Relaxed structures: Ta2Nb4CN5

In Ta2Nb4CN5, one N atom in 20 (site 1 of 3) was replaced by O, P or Sb. All runs used one cell of 48 atoms, in which the atoms and the lattice relaxed.

Ta2Nb4CN5 (P-6m2), relaxed in r2SCAN+D3(BJ):
{"group": "P-6m2", "cell": {"a": 2.954, "c": 17.183}, "sites": [["C", "1a", 0, 0, 0], ["N", "1b", 0, 0, 0.5], ["N", "2g", 0, 0, 0.168], ["N", "2g", 0, 0, 0.3338], ["Nb", "2i", "2/3", "1/3", 0.2501], ["Nb", "2i", "2/3", "1/3", 0.4167], ["Ta", "2i", "2/3", "1/3", 0.0824]]}

Ta2Nb4CN5 (P-6m2), relaxed in HSEsol:
{"group": "P-6m2", "cell": {"a": 2.934, "c": 17.059}, "sites": [["C", "1a", 0, 0, 0], ["N", "1b", 0, 0, 0.5], ["N", "2g", 0, 0, 0.1683], ["N", "2g", 0, 0, 0.3338], ["Nb", "2h", "1/3", "2/3", 0.2504], ["Nb", "2h", "1/3", "2/3", 0.4167], ["Ta", "2h", "1/3", "2/3", 0.0827]]}

Ta2Nb4CN5 (P-6m2), relaxed in HSE06:
{"group": "P-6m2", "cell": {"a": 2.95, "c": 17.146}, "sites": [["C", "1a", 0, 0, 0], ["N", "1b", 0, 0, 0.5], ["N", "2g", 0, 0, 0.1683], ["N", "2g", 0, 0, 0.3338], ["Nb", "2h", "1/3", "2/3", 0.2503], ["Nb", "2h", "1/3", "2/3", 0.4167], ["Ta", "2h", "1/3", "2/3", 0.0826]]}

O substituting for N (site 1 of 3) in Ta2Nb4CN5 (P-6m2), 1 in 20, relaxed in r2SCAN:
{"group": "P3m1", "cell": {"a": 5.927, "c": 17.266}, "sites": [["C", "1b", "1/3", "2/3", 0.9998], ["C", "3d", 0.3342, 0.1671, 0.0002], ["N", "1b", "1/3", "2/3", 0.1681], ["N", "1b", "1/3", "2/3", 0.3338], ["N", "1b", "1/3", "2/3", 0.5], ["N", "1b", "1/3", "2/3", 0.6665], ["N", "3d", 0.3331, 0.1666, 0.1681], ["N", "3d", 0.3333, 0.1666, 0.5], ["N", "3d", 0.3333, 0.1666, 0.3338], ["N", "3d", 0.3341, 0.1671, 0.8314], ["N", "3d", 0.3345, 0.1672, 0.6663], ["Nb", "1a", 0, 0, 0.2501], ["Nb", "1a", 0, 0, 0.4164], ["Nb", "1a", 0, 0, 0.5829], ["Nb", "1a", 0, 0, 0.7498], ["Nb", "3d", 0, 0.5, 0.4164], ["Nb", "3d", 0.0002, 0.5001, 0.5829], ["Nb", "3d", 0.5, 0, 0.2501], ["Nb", "3d", 0.5017, 0.0033, 0.7489], ["O", "1b", "1/3", "2/3", 0.8318], ["Ta", "1a", 0, 0, 0.0826], ["Ta", "1a", 0, 0, 0.9177], ["Ta", "3d", 0.0002, 0.5001, 0.0827], ["Ta", "3d", 0.5017, 0.0034, 0.9191]]}

O substituting for N (site 1 of 3) in Ta2Nb4CN5 (P-6m2), 1 in 20, relaxed in PBEsol:
{"group": "P3m1", "cell": {"a": 5.892, "c": 17.163}, "sites": [["C", "1b", "1/3", "2/3", 0.9999], ["C", "3d", 0.3342, 0.1671, 0.0002], ["N", "1b", "1/3", "2/3", 0.1685], ["N", "1b", "1/3", "2/3", 0.3339], ["N", "1b", "1/3", "2/3", 0.4999], ["N", "1b", "1/3", "2/3", 0.6663], ["N", "3d", 0.3331, 0.1665, 0.1685], ["N", "3d", 0.3333, 0.1666, 0.5], ["N", "3d", 0.3333, 0.1666, 0.3339], ["N", "3d", 0.3342, 0.1671, 0.8313], ["N", "3d", 0.3345, 0.1672, 0.6661], ["Nb", "1a", 0, 0, 0.2504], ["Nb", "1a", 0, 0, 0.4165], ["Nb", "1a", 0, 0, 0.5829], ["Nb", "1a", 0, 0, 0.7495], ["Nb", "3d", 0.0002, 0.5001, 0.5829], ["Nb", "3d", 0.5, 0, 0.4165], ["Nb", "3d", 0.5, 0, 0.2504], ["Nb", "3d", 0.5016, 0.0031, 0.7488], ["O", "1b", "1/3", "2/3", 0.8315], ["Ta", "1a", 0, 0, 0.083], ["Ta", "1a", 0, 0, 0.9173], ["Ta", "3d", 0.0002, 0.5001, 0.0831], ["Ta", "3d", 0.5016, 0.0032, 0.9186]]}

O substituting for N (site 1 of 3) in Ta2Nb4CN5 (P-6m2), 1 in 20, relaxed in r2SCAN+D3(BJ):
{"group": "P3m1", "cell": {"a": 5.905, "c": 17.213}, "sites": [["C", "1b", "1/3", "2/3", 0.9998], ["C", "3d", 0.3342, 0.1671, 0.0002], ["N", "1b", "1/3", "2/3", 0.1681], ["N", "1b", "1/3", "2/3", 0.3338], ["N", "1b", "1/3", "2/3", 0.5], ["N", "1b", "1/3", "2/3", 0.6664], ["N", "3d", 0.3331, 0.1666, 0.1681], ["N", "3d", 0.3333, 0.1666, 0.5], ["N", "3d", 0.3333, 0.1666, 0.3338], ["N", "3d", 0.3341, 0.167, 0.8314], ["N", "3d", 0.3344, 0.1672, 0.6663], ["Nb", "1a", 0, 0, 0.2501], ["Nb", "1a", 0, 0, 0.4165], ["Nb", "1a", 0, 0, 0.5829], ["Nb", "1a", 0, 0, 0.7497], ["Nb", "3d", 0.0002, 0.5001, 0.5829], ["Nb", "3d", 0.5, 0, 0.4165], ["Nb", "3d", 0.5, 0, 0.2502], ["Nb", "3d", 0.5016, 0.0032, 0.7489], ["O", "1b", "1/3", "2/3", 0.8318], ["Ta", "1a", 0, 0, 0.0827], ["Ta", "1a", 0, 0, 0.9177], ["Ta", "3d", 0.0002, 0.5001, 0.0828], ["Ta", "3d", 0.5017, 0.0033, 0.919]]}

O substituting for N (site 1 of 3) in Ta2Nb4CN5 (P-6m2), 1 in 20, relaxed in HSEsol:
{"group": "P3m1", "cell": {"a": 5.866, "c": 17.085}, "sites": [["C", "1b", "1/3", "2/3", 0], ["C", "3d", 0.3342, 0.1671, 0.0003], ["N", "1b", "1/3", "2/3", 0.1684], ["N", "1b", "1/3", "2/3", 0.3339], ["N", "1b", "1/3", "2/3", 0.5], ["N", "1b", "1/3", "2/3", 0.6663], ["N", "3d", 0.3332, 0.1666, 0.1685], ["N", "3d", 0.3333, 0.1666, 0.5001], ["N", "3d", 0.3333, 0.1666, 0.3339], ["N", "3d", 0.3341, 0.167, 0.831], ["N", "3d", 0.3345, 0.1672, 0.6662], ["Nb", "1a", 0, 0, 0.2504], ["Nb", "1a", 0, 0, 0.4166], ["Nb", "1a", 0, 0, 0.5829], ["Nb", "1a", 0, 0, 0.7495], ["Nb", "3d", 0, 0.5, 0.2504], ["Nb", "3d", 0.0002, 0.5001, 0.5829], ["Nb", "3d", 0.5, 0, 0.4166], ["Nb", "3d", 0.5015, 0.003, 0.7487], ["O", "1b", "1/3", "2/3", 0.8312], ["Ta", "1a", 0, 0, 0.0829], ["Ta", "1a", 0, 0, 0.9174], ["Ta", "3d", 0.0002, 0.5001, 0.083], ["Ta", "3d", 0.5016, 0.0031, 0.9187]]}

O substituting for N (site 1 of 3) in Ta2Nb4CN5 (P-6m2), 1 in 20, relaxed in HSE06:
{"group": "P3m1", "cell": {"a": 5.897, "c": 17.175}, "sites": [["C", "1b", "1/3", "2/3", 0], ["C", "3d", 0.3342, 0.1671, 0.0003], ["N", "1b", "1/3", "2/3", 0.1685], ["N", "1b", "1/3", "2/3", 0.334], ["N", "1b", "1/3", "2/3", 0.5], ["N", "1b", "1/3", "2/3", 0.6663], ["N", "3d", 0.3332, 0.1666, 0.1685], ["N", "3d", 0.3333, 0.1666, 0.5001], ["N", "3d", 0.3333, 0.1666, 0.334], ["N", "3d", 0.3341, 0.1671, 0.8309], ["N", "3d", 0.3345, 0.1672, 0.6661], ["Nb", "1a", 0, 0, 0.2504], ["Nb", "1a", 0, 0, 0.4166], ["Nb", "1a", 0, 0, 0.5828], ["Nb", "1a", 0, 0, 0.7495], ["Nb", "3d", 0, 0.5, 0.2504], ["Nb", "3d", 0.0002, 0.5001, 0.5828], ["Nb", "3d", 0.5, 0, 0.4165], ["Nb", "3d", 0.5016, 0.0033, 0.7486], ["O", "1b", "1/3", "2/3", 0.8311], ["Ta", "1a", 0, 0, 0.0829], ["Ta", "1a", 0, 0, 0.9175], ["Ta", "3d", 0.0003, 0.5001, 0.0829], ["Ta", "3d", 0.5017, 0.0034, 0.9189]]}

P substituting for N (site 1 of 3) in Ta2Nb4CN5 (P-6m2), 1 in 20, relaxed in r2SCAN:
{"group": "P3m1", "cell": {"a": 5.969, "c": 17.358}, "sites": [["C", "1b", "1/3", "2/3", 0.0036], ["C", "3d", 0.3301, 0.165, 0.0034], ["N", "1b", "1/3", "2/3", 0.1696], ["N", "1b", "1/3", "2/3", 0.3338], ["N", "1b", "1/3", "2/3", 0.4983], ["N", "1b", "1/3", "2/3", 0.6619], ["N", "3d", 0.3293, 0.1647, 0.6629], ["N", "3d", 0.3325, 0.1663, 0.4984], ["N", "3d", 0.3332, 0.1666, 0.1696], ["N", "3d", 0.3333, 0.1666, 0.3338], ["N", "3d", 0.3353, 0.1677, 0.8317], ["Nb", "1a", 0, 0, 0.2508], ["Nb", "1a", 0, 0, 0.4159], ["Nb", "1a", 0, 0, 0.5815], ["Nb", "1a", 0, 0, 0.7494], ["Nb", "3d", 0.0012, 0.5006, 0.581], ["Nb", "3d", 0.5001, 0.0001, 0.4159], ["Nb", "3d", 0.5001, 0.0001, 0.2509], ["Nb", "3d", 0.5068, 0.0136, 0.7456], ["P", "1b", "1/3", "2/3", 0.8321], ["Ta", "1a", 0, 0, 0.0843], ["Ta", "1a", 0, 0, 0.9183], ["Ta", "3d", 0.0014, 0.5007, 0.0849], ["Ta", "3d", 0.506, 0.012, 0.922]]}

P substituting for N (site 1 of 3) in Ta2Nb4CN5 (P-6m2), 1 in 20, relaxed in PBEsol:
{"group": "P3m1", "cell": {"a": 5.932, "c": 17.257}, "sites": [["C", "1b", "1/3", "2/3", 0.0033], ["C", "3d", 0.33, 0.165, 0.0035], ["N", "1b", "1/3", "2/3", 0.1701], ["N", "1b", "1/3", "2/3", 0.334], ["N", "1b", "1/3", "2/3", 0.4984], ["N", "1b", "1/3", "2/3", 0.6621], ["N", "3d", 0.329, 0.1645, 0.6625], ["N", "3d", 0.3326, 0.1663, 0.4984], ["N", "3d", 0.3332, 0.1666, 0.17], ["N", "3d", 0.3333, 0.1666, 0.3339], ["N", "3d", 0.3354, 0.1677, 0.8313], ["Nb", "1a", 0, 0, 0.2511], ["Nb", "1a", 0, 0, 0.416], ["Nb", "1a", 0, 0, 0.5813], ["Nb", "1a", 0, 0, 0.7491], ["Nb", "3d", 0.001, 0.5005, 0.5809], ["Nb", "3d", 0.5, 0.0001, 0.2512], ["Nb", "3d", 0.5001, 0.0001, 0.416], ["Nb", "3d", 0.5069, 0.0138, 0.7452], ["P", "1b", "1/3", "2/3", 0.8317], ["Ta", "1a", 0, 0, 0.0847], ["Ta", "1a", 0, 0, 0.918], ["Ta", "3d", 0.0013, 0.5006, 0.0853], ["Ta", "3d", 0.506, 0.012, 0.9218]]}

P substituting for N (site 1 of 3) in Ta2Nb4CN5 (P-6m2), 1 in 20, relaxed in r2SCAN+D3(BJ):
{"group": "P3m1", "cell": {"a": 5.946, "c": 17.304}, "sites": [["C", "1b", "1/3", "2/3", 0.0035], ["C", "3d", 0.3301, 0.165, 0.0034], ["N", "1b", "1/3", "2/3", 0.1697], ["N", "1b", "1/3", "2/3", 0.3338], ["N", "1b", "1/3", "2/3", 0.4984], ["N", "1b", "1/3", "2/3", 0.662], ["N", "3d", 0.3292, 0.1646, 0.6628], ["N", "3d", 0.3326, 0.1663, 0.4984], ["N", "3d", 0.3332, 0.1666, 0.1696], ["N", "3d", 0.3333, 0.1666, 0.3338], ["N", "3d", 0.3353, 0.1677, 0.8317], ["Nb", "1a", 0, 0, 0.2509], ["Nb", "1a", 0, 0, 0.4159], ["Nb", "1a", 0, 0, 0.5815], ["Nb", "1a", 0, 0, 0.7494], ["Nb", "3d", 0.0011, 0.5006, 0.581], ["Nb", "3d", 0.5001, 0.0001, 0.416], ["Nb", "3d", 0.5001, 0.0001, 0.2509], ["Nb", "3d", 0.5067, 0.0135, 0.7456], ["P", "1b", "1/3", "2/3", 0.832], ["Ta", "1a", 0, 0, 0.0843], ["Ta", "1a", 0, 0, 0.9182], ["Ta", "3d", 0.0014, 0.5007, 0.0849], ["Ta", "3d", 0.5059, 0.0119, 0.922]]}

P substituting for N (site 1 of 3) in Ta2Nb4CN5 (P-6m2), 1 in 20, relaxed in HSEsol:
{"group": "P3m1", "cell": {"a": 5.906, "c": 17.186}, "sites": [["C", "1b", "1/3", "2/3", 0.0034], ["C", "3d", 0.33, 0.165, 0.0035], ["N", "1b", "1/3", "2/3", 0.17], ["N", "1b", "1/3", "2/3", 0.3339], ["N", "1b", "1/3", "2/3", 0.4984], ["N", "1b", "1/3", "2/3", 0.6621], ["N", "3d", 0.3293, 0.1647, 0.6628], ["N", "3d", 0.3326, 0.1663, 0.4985], ["N", "3d", 0.3332, 0.1666, 0.1699], ["N", "3d", 0.3333, 0.1666, 0.3338], ["N", "3d", 0.3354, 0.1677, 0.8313], ["Nb", "1a", 0, 0, 0.2511], ["Nb", "1a", 0, 0, 0.416], ["Nb", "1a", 0, 0, 0.5813], ["Nb", "1a", 0, 0, 0.7491], ["Nb", "3d", 0.0011, 0.5005, 0.5809], ["Nb", "3d", 0.5001, 0.0001, 0.416], ["Nb", "3d", 0.5001, 0.0002, 0.2512], ["Nb", "3d", 0.5068, 0.0137, 0.7452], ["P", "1b", "1/3", "2/3", 0.8316], ["Ta", "1a", 0, 0, 0.0847], ["Ta", "1a", 0, 0, 0.9179], ["Ta", "3d", 0.0014, 0.5007, 0.0853], ["Ta", "3d", 0.5059, 0.0119, 0.9218]]}

P substituting for N (site 1 of 3) in Ta2Nb4CN5 (P-6m2), 1 in 20, relaxed in HSE06:
{"group": "P3m1", "cell": {"a": 5.938, "c": 17.273}, "sites": [["C", "1b", "1/3", "2/3", 0.0035], ["C", "3d", 0.33, 0.165, 0.0034], ["N", "1b", "1/3", "2/3", 0.17], ["N", "1b", "1/3", "2/3", 0.3339], ["N", "1b", "1/3", "2/3", 0.4984], ["N", "1b", "1/3", "2/3", 0.662], ["N", "3d", 0.3295, 0.1647, 0.6629], ["N", "3d", 0.3326, 0.1663, 0.4985], ["N", "3d", 0.3332, 0.1666, 0.1699], ["N", "3d", 0.3333, 0.1666, 0.3338], ["N", "3d", 0.3353, 0.1677, 0.8313], ["Nb", "1a", 0, 0, 0.2511], ["Nb", "1a", 0, 0, 0.416], ["Nb", "1a", 0, 0, 0.5814], ["Nb", "1a", 0, 0, 0.7491], ["Nb", "3d", 0.0011, 0.5006, 0.5809], ["Nb", "3d", 0.5001, 0.0001, 0.416], ["Nb", "3d", 0.5001, 0.0002, 0.2512], ["Nb", "3d", 0.5068, 0.0137, 0.7453], ["P", "1b", "1/3", "2/3", 0.8316], ["Ta", "1a", 0, 0, 0.0845], ["Ta", "1a", 0, 0, 0.918], ["Ta", "3d", 0.0014, 0.5007, 0.0851], ["Ta", "3d", 0.5059, 0.0119, 0.9219]]}

Sb substituting for N (site 1 of 3) in Ta2Nb4CN5 (P-6m2), 1 in 20, relaxed in r2SCAN:
{"group": "P3m1", "cell": {"a": 5.999, "c": 17.545}, "sites": [["C", "1b", "1/3", "2/3", 0.0077], ["C", "3d", 0.3281, 0.1641, 0.0074], ["N", "1b", "1/3", "2/3", 0.1719], ["N", "1b", "1/3", "2/3", 0.3339], ["N", "1b", "1/3", "2/3", 0.4963], ["N", "1b", "1/3", "2/3", 0.6573], ["N", "3d", 0.3287, 0.1644, 0.6589], ["N", "3d", 0.332, 0.166, 0.4966], ["N", "3d", 0.3327, 0.1663, 0.1716], ["N", "3d", 0.3332, 0.1666, 0.3338], ["N", "3d", 0.3341, 0.1671, 0.8304], ["Nb", "1a", 0, 0, 0.2519], ["Nb", "1a", 0, 0, 0.4151], ["Nb", "1a", 0, 0, 0.5792], ["Nb", "1a", 0, 0, 0.7487], ["Nb", "3d", 0.0019, 0.501, 0.578], ["Nb", "3d", 0.5001, 0.0002, 0.415], ["Nb", "3d", 0.5001, 0.0002, 0.252], ["Nb", "3d", 0.5123, 0.0246, 0.7395], ["Sb", "1b", "1/3", "2/3", 0.8324], ["Ta", "1a", 0, 0, 0.0868], ["Ta", "1a", 0, 0, 0.9188], ["Ta", "3d", 0.0023, 0.5011, 0.0882], ["Ta", "3d", 0.511, 0.022, 0.9286]]}

Sb substituting for N (site 1 of 3) in Ta2Nb4CN5 (P-6m2), 1 in 20, relaxed in PBEsol:
{"group": "P3m1", "cell": {"a": 5.961, "c": 17.446}, "sites": [["C", "1b", "1/3", "2/3", 0.0073], ["C", "3d", 0.3278, 0.1639, 0.0076], ["N", "1b", "1/3", "2/3", 0.1723], ["N", "1b", "1/3", "2/3", 0.334], ["N", "1b", "1/3", "2/3", 0.4963], ["N", "1b", "1/3", "2/3", 0.6575], ["N", "3d", 0.3282, 0.1641, 0.6584], ["N", "3d", 0.332, 0.166, 0.4965], ["N", "3d", 0.3329, 0.1664, 0.1721], ["N", "3d", 0.3332, 0.1666, 0.334], ["N", "3d", 0.3344, 0.1672, 0.8302], ["Nb", "1a", 0, 0, 0.2521], ["Nb", "1a", 0, 0, 0.4151], ["Nb", "1a", 0, 0, 0.5789], ["Nb", "1a", 0, 0, 0.7483], ["Nb", "3d", 0.0017, 0.5009, 0.5778], ["Nb", "3d", 0.5001, 0.0002, 0.4151], ["Nb", "3d", 0.5001, 0.0002, 0.2523], ["Nb", "3d", 0.5124, 0.0248, 0.7391], ["Sb", "1b", "1/3", "2/3", 0.8321], ["Ta", "1a", 0, 0, 0.0874], ["Ta", "1a", 0, 0, 0.9186], ["Ta", "3d", 0.002, 0.501, 0.0886], ["Ta", "3d", 0.5109, 0.0218, 0.9285]]}

Sb substituting for N (site 1 of 3) in Ta2Nb4CN5 (P-6m2), 1 in 20, relaxed in r2SCAN+D3(BJ):
{"group": "P3m1", "cell": {"a": 5.975, "c": 17.491}, "sites": [["C", "1b", "1/3", "2/3", 0.0075], ["C", "3d", 0.328, 0.164, 0.0074], ["N", "1b", "1/3", "2/3", 0.1719], ["N", "1b", "1/3", "2/3", 0.3339], ["N", "1b", "1/3", "2/3", 0.4963], ["N", "1b", "1/3", "2/3", 0.6575], ["N", "3d", 0.3284, 0.1642, 0.6588], ["N", "3d", 0.332, 0.166, 0.4966], ["N", "3d", 0.3327, 0.1664, 0.1716], ["N", "3d", 0.3332, 0.1666, 0.3338], ["N", "3d", 0.3343, 0.1672, 0.8305], ["Nb", "1a", 0, 0, 0.2519], ["Nb", "1a", 0, 0, 0.4151], ["Nb", "1a", 0, 0, 0.5791], ["Nb", "1a", 0, 0, 0.7487], ["Nb", "3d", 0.0018, 0.5009, 0.5779], ["Nb", "3d", 0.5001, 0.0002, 0.415], ["Nb", "3d", 0.5001, 0.0002, 0.2521], ["Nb", "3d", 0.5122, 0.0245, 0.7395], ["Sb", "1b", "1/3", "2/3", 0.8324], ["Ta", "1a", 0, 0, 0.0869], ["Ta", "1a", 0, 0, 0.9188], ["Ta", "3d", 0.0022, 0.5011, 0.0882], ["Ta", "3d", 0.5109, 0.0219, 0.9285]]}

Sb substituting for N (site 1 of 3) in Ta2Nb4CN5 (P-6m2), 1 in 20, relaxed in HSEsol:
{"group": "P3m1", "cell": {"a": 5.934, "c": 17.365}, "sites": [["C", "1b", "1/3", "2/3", 0.0073], ["C", "3d", 0.328, 0.164, 0.0073], ["N", "1b", "1/3", "2/3", 0.1721], ["N", "1b", "1/3", "2/3", 0.3339], ["N", "1b", "1/3", "2/3", 0.4964], ["N", "1b", "1/3", "2/3", 0.6577], ["N", "3d", 0.3287, 0.1644, 0.6589], ["N", "3d", 0.3321, 0.1661, 0.4967], ["N", "3d", 0.3327, 0.1663, 0.1719], ["N", "3d", 0.3332, 0.1666, 0.3339], ["N", "3d", 0.3348, 0.1674, 0.8301], ["Nb", "1a", 0, 0, 0.2522], ["Nb", "1a", 0, 0, 0.4152], ["Nb", "1a", 0, 0, 0.5791], ["Nb", "1a", 0, 0, 0.7483], ["Nb", "3d", 0.0018, 0.5009, 0.5779], ["Nb", "3d", 0.5001, 0.0002, 0.4151], ["Nb", "3d", 0.5001, 0.0002, 0.2523], ["Nb", "3d", 0.5121, 0.0242, 0.7393], ["Sb", "1b", "1/3", "2/3", 0.832], ["Ta", "1a", 0, 0, 0.0872], ["Ta", "1a", 0, 0, 0.9183], ["Ta", "3d", 0.0021, 0.5011, 0.0884], ["Ta", "3d", 0.5108, 0.0216, 0.9282]]}

Sb substituting for N (site 1 of 3) in Ta2Nb4CN5 (P-6m2), 1 in 20, relaxed in HSE06:
{"group": "P3m1", "cell": {"a": 5.968, "c": 17.457}, "sites": [["C", "1b", "1/3", "2/3", 0.0075], ["C", "3d", 0.3278, 0.1639, 0.0073], ["N", "1b", "1/3", "2/3", 0.1722], ["N", "1b", "1/3", "2/3", 0.334], ["N", "1b", "1/3", "2/3", 0.4964], ["N", "1b", "1/3", "2/3", 0.6575], ["N", "3d", 0.329, 0.1645, 0.6589], ["N", "3d", 0.3321, 0.1661, 0.4967], ["N", "3d", 0.3326, 0.1663, 0.1719], ["N", "3d", 0.3332, 0.1666, 0.3339], ["N", "3d", 0.3346, 0.1673, 0.8299], ["Nb", "1a", 0, 0, 0.2522], ["Nb", "1a", 0, 0, 0.4152], ["Nb", "1a", 0, 0, 0.5791], ["Nb", "1a", 0, 0, 0.7484], ["Nb", "3d", 0.0018, 0.5009, 0.5779], ["Nb", "3d", 0.5001, 0.0002, 0.4151], ["Nb", "3d", 0.5001, 0.0002, 0.2523], ["Nb", "3d", 0.5122, 0.0244, 0.7393], ["Sb", "1b", "1/3", "2/3", 0.8319], ["Ta", "1a", 0, 0, 0.0871], ["Ta", "1a", 0, 0, 0.9184], ["Ta", "3d", 0.0022, 0.5011, 0.0883], ["Ta", "3d", 0.5108, 0.0216, 0.9284]]}
